Relaxed structures: Sn2Ge7Si7

In Sn2Ge7Si7, one Sn atom in 4 (next to 3 Ge and 1 Si) was replaced by P, As or Pb. All runs used one cell of 32 atoms, in which the atoms and the lattice relaxed.

Sn2Ge7Si7 (Pm), relaxed in r2SCAN+SOC:
{"group": "Pm", "cell": {"a": 6.933, "b": 3.994, "c": 13.218, "beta": 90.02}, "sites": [["Ge", "1a", 0.1506, 0, 0.0428], ["Ge", "1a", 0.1597, 0, 0.5281], ["Ge", "1a", 0.8401, 0, 0.7901], ["Ge", "1b", 0.3212, 0.5, 0.4624], ["Ge", "1b", 0.3258, 0.5, 0.7708], ["Ge", "1b", 0.6687, 0.5, 0.2191], ["Ge", "1b", 0.6704, 0.5, 0.7269], ["Si", "1a", 0.1611, 0, 0.7132], ["Si", "1a", 0.1656, 0, 0.2236], ["Si", "1a", 0.8338, 0, 0.9754], ["Si", "1a", 0.8383, 0, 0.2794], ["Si", "1a", 0.8465, 0, 0.4572], ["Si", "1b", 0.3294, 0.5, 0.2788], ["Si", "1b", 0.6824, 0.5, 0.0343], ["Sn", "1b", 0.3339, 0.5, 0.9688], ["Sn", "1b", 0.6724, 0.5, 0.5292]]}

P substituting for Sn (next to 3 Ge and 1 Si) in Sn2Ge7Si7 (Pm), 1 in 4, relaxed in r2SCAN:
32
Lattice="0 7.9211 0 -6.9324 3.9606 -0.0031 0.006 -3.9606 13.0712" pbc="T T T"
Si -1.173 1.993 0.336
Si -1.173 5.928 0.336
P -4.593 7.921 0.346
Sn -4.598 3.961 0.413
Ge -1.104 1.992 2.744
Ge -1.104 5.929 2.744
Ge -4.649 7.921 2.799
Ge -4.656 3.961 3.002
Ge -2.291 7.921 3.507
Ge -2.28 3.961 3.593
Si -5.805 5.959 3.679
Si -5.805 9.884 3.679
Sn -2.291 0 6.135
Ge -5.813 1.954 6.132
Ge -5.813 5.967 6.132
Sn -2.266 3.961 6.186
Ge -4.715 3.961 6.993
Si -1.042 1.97 7.098
Si -1.042 5.951 7.098
Ge -4.703 7.921 7.062
Si -4.656 3.961 9.415
Si -1.109 -1.983 9.452
Si -4.656 0 9.483
Si -1.109 1.983 9.452
Ge -2.296 0 10.202
Si -5.782 2.006 10.185
Ge -2.326 3.961 10.232
Si -5.782 5.915 10.185
Si -2.197 0 12.616
Ge -5.849 2.077 12.585
Ge -5.849 5.844 12.585
Si -2.299 3.961 12.681

P substituting for Sn (next to 3 Ge and 1 Si) in Sn2Ge7Si7 (Pm), 1 in 4, relaxed in PBEsol:
32
Lattice="0 7.8983 0 -6.9315 3.9492 -0.0051 0.0098 -3.9492 13.0264" pbc="T T T"
Si -1.175 1.985 0.327
Si -1.175 5.913 0.327
P -4.588 7.898 0.34
Sn -4.593 3.949 0.409
Ge -1.099 1.99 2.73
Ge -1.099 5.909 2.73
Ge -4.641 7.898 2.778
Ge -4.66 3.949 2.997
Ge -2.286 7.898 3.489
Ge -2.283 3.949 3.578
Si -5.806 5.949 3.66
Si -5.806 9.848 3.66
Sn -2.303 0 6.112
Ge -5.811 1.946 6.103
Ge -5.811 5.952 6.103
Sn -2.253 3.949 6.168
Ge -4.704 3.949 6.958
Si -1.031 1.956 7.083
Si -1.031 5.942 7.083
Ge -4.706 7.898 7.054
Si -1.103 -1.98 9.43
Si -1.103 1.98 9.43
Si -4.655 3.949 9.375
Si -4.651 0 9.47
Si -5.779 2.002 10.144
Si -5.779 5.896 10.144
Ge -2.292 0 10.165
Ge -2.336 3.949 10.196
Ge -5.843 2.075 12.541
Ge -5.843 5.823 12.541
Si -2.192 0 12.574
Si -2.31 3.949 12.641

P substituting for Sn (next to 3 Ge and 1 Si) in Sn2Ge7Si7 (Pm), 1 in 4, relaxed in r2SCAN+SOC:
32
Lattice="0 7.9211 0 -6.9305 3.9605 -0.0033 0.0063 -3.9605 13.0679" pbc="T T T"
Si -1.172 1.993 0.336
Si -1.172 5.928 0.336
P -4.592 7.921 0.346
Sn -4.597 3.961 0.413
Ge -1.104 1.991 2.744
Ge -1.104 5.93 2.744
Ge -4.649 7.921 2.798
Ge -4.654 3.961 3.001
Ge -2.291 7.921 3.506
Ge -2.278 3.961 3.592
Si -5.803 5.958 3.678
Si -5.803 9.884 3.678
Sn -2.289 0 6.133
Ge -5.81 1.954 6.131
Ge -5.81 5.967 6.131
Sn -2.264 3.961 6.185
Ge -4.713 3.961 6.99
Si -1.041 1.971 7.096
Si -1.041 5.951 7.096
Ge -4.7 7.921 7.06
Si -1.11 -1.983 9.45
Si -1.11 1.983 9.45
Si -4.655 3.961 9.412
Si -4.654 0 9.481
Ge -2.295 0 10.2
Si -5.78 2.006 10.182
Ge -2.326 3.961 10.23
Si -5.78 5.915 10.182
Si -2.196 0 12.613
Ge -5.847 2.077 12.582
Ge -5.847 5.844 12.582
Si -2.298 3.961 12.678

As substituting for Sn (next to 3 Ge and 1 Si) in Sn2Ge7Si7 (Pm), 1 in 4, relaxed in r2SCAN:
32
Lattice="0 7.936 0 -6.9473 3.968 -0.0012 0.0023 -3.968 13.1232" pbc="T T T"
Si -1.172 2 0.339
Si -1.172 5.936 0.339
Sn -4.609 3.968 0.419
As -4.606 7.936 0.356
Ge -1.107 1.994 2.758
Ge -1.107 5.942 2.758
Ge -4.669 7.936 2.897
Ge -4.67 3.968 3.016
Ge -2.293 7.936 3.541
Ge -2.287 3.968 3.606
Si -5.826 5.96 3.721
Si -5.826 9.912 3.721
Sn -2.292 0 6.167
Ge -5.829 1.967 6.172
Sn -2.272 3.968 6.208
Ge -5.829 5.969 6.172
Ge -4.72 3.968 7.039
Si -1.048 1.975 7.126
Si -1.048 5.961 7.126
Ge -4.714 7.936 7.081
Si -1.114 -1.983 9.476
Si -4.667 0 9.505
Si -1.114 1.983 9.476
Si -4.667 3.968 9.465
Ge -2.304 0 10.237
Si -5.803 2 10.207
Si -5.803 5.936 10.207
Ge -2.318 3.968 10.255
Ge -5.895 2.028 12.602
Ge -5.895 5.908 12.602
Si -2.208 0 12.66
Si -2.237 3.968 12.695

As substituting for Sn (next to 3 Ge and 1 Si) in Sn2Ge7Si7 (Pm), 1 in 4, relaxed in PBEsol:
32
Lattice="0 7.9265 0 -6.9419 3.9632 -0.0019 0.0037 -3.9632 13.0765" pbc="T T T"
Si -1.173 1.998 0.334
Si -1.173 5.929 0.334
Sn -4.599 3.963 0.422
As -4.608 7.926 0.352
Ge -1.104 1.994 2.747
Ge -1.104 5.933 2.747
Ge -4.664 7.926 2.885
Ge -4.672 3.963 3.017
Ge -2.287 7.926 3.522
Ge -2.287 3.963 3.59
Si -5.826 5.957 3.706
Si -5.826 9.896 3.706
Sn -2.293 0 6.145
Ge -5.823 1.964 6.148
Ge -5.823 5.963 6.148
Sn -2.258 3.963 6.188
Ge -4.709 3.963 7.004
Si -1.042 1.968 7.106
Si -1.042 5.959 7.106
Ge -4.711 7.926 7.063
Si -4.663 3.963 9.426
Si -1.113 -1.982 9.452
Si -4.661 0 9.483
Si -1.113 1.982 9.452
Ge -2.302 0 10.198
Si -5.796 1.998 10.161
Ge -2.322 3.963 10.216
Si -5.796 5.929 10.161
Si -2.202 0 12.616
Ge -5.886 2.02 12.552
Ge -5.886 5.906 12.552
Si -2.244 3.963 12.654

As substituting for Sn (next to 3 Ge and 1 Si) in Sn2Ge7Si7 (Pm), 1 in 4, relaxed in r2SCAN+SOC:
32
Lattice="0 7.9356 0 -6.9462 3.9678 -0.0013 0.0025 -3.9678 13.1215" pbc="T T T"
Si -1.172 2 0.34
Si -1.172 5.936 0.34
Sn -4.609 3.968 0.418
As -4.605 7.936 0.357
Ge -1.107 1.994 2.759
Ge -1.107 5.942 2.759
Ge -4.668 7.936 2.897
Ge -4.669 3.968 3.014
Ge -2.292 7.936 3.541
Ge -2.286 3.968 3.606
Si -5.824 5.96 3.72
Si -5.824 9.912 3.72
Sn -2.292 0 6.166
Ge -5.828 1.968 6.171
Sn -2.271 3.968 6.207
Ge -5.828 5.968 6.171
Ge -4.719 3.968 7.038
Si -1.048 1.975 7.124
Si -1.048 5.961 7.124
Ge -4.713 7.936 7.08
Si -1.114 -1.983 9.475
Si -4.666 0 9.504
Si -1.114 1.983 9.475
Si -4.666 3.968 9.464
Ge -2.303 0 10.236
Si -5.802 2 10.206
Si -5.802 5.935 10.206
Ge -2.318 3.968 10.253
Ge -5.894 2.029 12.601
Ge -5.894 5.907 12.601
Si -2.208 0 12.659
Si -2.236 3.968 12.694

Pb substituting for Sn (next to 3 Ge and 1 Si) in Sn2Ge7Si7 (Pm), 1 in 4, relaxed in r2SCAN:
32
Lattice="0 7.9923 0 -6.9524 3.9962 -0.002 0.0038 -3.9962 13.2478" pbc="T T T"
Si -1.152 1.998 0.322
Si -1.152 5.995 0.322
Sn -4.629 3.996 0.409
Pb -4.621 7.992 0.429
Ge -1.108 2 2.779
Ge -1.108 5.993 2.779
Ge -4.685 3.996 3.032
Ge -4.683 7.992 3.095
Ge -2.292 3.996 3.616
Ge -2.282 7.992 3.624
Si -5.836 5.987 3.81
Si -5.836 9.997 3.81
Sn -2.274 0 6.239
Sn -2.281 3.996 6.235
Ge -5.845 2.003 6.257
Ge -5.845 5.989 6.257
Ge -4.717 3.996 7.131
Ge -4.717 7.992 7.114
Si -1.067 1.999 7.192
Si -1.067 5.993 7.192
Si -1.121 -1.998 9.54
Si -4.66 0 9.544
Si -1.121 1.998 9.54
Si -4.659 3.996 9.561
Ge -2.301 0 10.34
Si -5.804 1.994 10.272
Ge -2.295 3.996 10.339
Si -5.804 5.998 10.272
Ge -5.922 1.97 12.656
Ge -5.922 6.022 12.656
Si -2.204 0 12.788
Si -2.167 3.996 12.778

Pb substituting for Sn (next to 3 Ge and 1 Si) in Sn2Ge7Si7 (Pm), 1 in 4, relaxed in PBEsol:
32
Lattice="0 7.9719 0 -6.9552 3.9859 -0.0018 0.0034 -3.9859 13.2065" pbc="T T T"
Si -1.152 1.994 0.32
Si -1.152 5.978 0.32
Sn -4.623 3.986 0.411
Pb -4.614 7.972 0.432
Ge -1.105 1.995 2.767
Ge -1.105 5.977 2.767
Ge -4.686 3.986 3.029
Ge -4.686 7.972 3.097
Ge -2.291 3.986 3.6
Ge -2.281 7.972 3.606
Si -5.843 5.97 3.799
Si -5.843 9.973 3.799
Sn -2.272 0 6.218
Ge -5.851 1.998 6.238
Sn -2.283 3.986 6.215
Ge -5.851 5.974 6.238
Ge -4.719 3.986 7.114
Ge -4.717 7.972 7.091
Si -1.066 1.995 7.178
Si -1.066 5.976 7.178
Si -1.123 -1.993 9.519
Si -4.662 0 9.517
Si -1.123 1.993 9.519
Si -4.663 3.986 9.539
Si -5.811 1.988 10.227
Si -5.811 5.984 10.227
Ge -2.307 0 10.306
Ge -2.299 3.986 10.306
Ge -5.93 1.964 12.605
Ge -5.93 6.008 12.605
Si -2.202 0 12.748
Si -2.161 3.986 12.737

Pb substituting for Sn (next to 3 Ge and 1 Si) in Sn2Ge7Si7 (Pm), 1 in 4, relaxed in r2SCAN+SOC:
32
Lattice="0 7.9897 0 -6.9494 3.9949 -0.0018 0.0033 -3.9949 13.2442" pbc="T T T"
Si -1.153 1.998 0.325
Si -1.153 5.992 0.325
Sn -4.627 3.995 0.41
Pb -4.618 7.99 0.424
Ge -1.108 1.999 2.779
Ge -1.108 5.991 2.779
Ge -4.683 3.995 3.031
Ge -4.681 7.99 3.087
Ge -2.291 3.995 3.617
Ge -2.282 7.99 3.623
Si -5.832 5.986 3.808
Si -5.832 9.993 3.808
Sn -2.274 0 6.237
Sn -2.28 3.995 6.235
Ge -5.842 2.002 6.254
Ge -5.842 5.988 6.254
Ge -4.716 3.995 7.13
Ge -4.716 7.99 7.113
Si -1.066 1.998 7.19
Si -1.066 5.991 7.19
Si -1.121 -1.997 9.537
Si -4.659 0 9.543
Si -1.121 1.997 9.537
Si -4.658 3.995 9.56
Ge -2.3 0 10.337
Si -5.802 1.994 10.271
Ge -2.294 3.995 10.336
Si -5.802 5.996 10.271
Ge -5.919 1.97 12.655
Ge -5.919 6.02 12.655
Si -2.203 0 12.784
Si -2.167 3.995 12.775
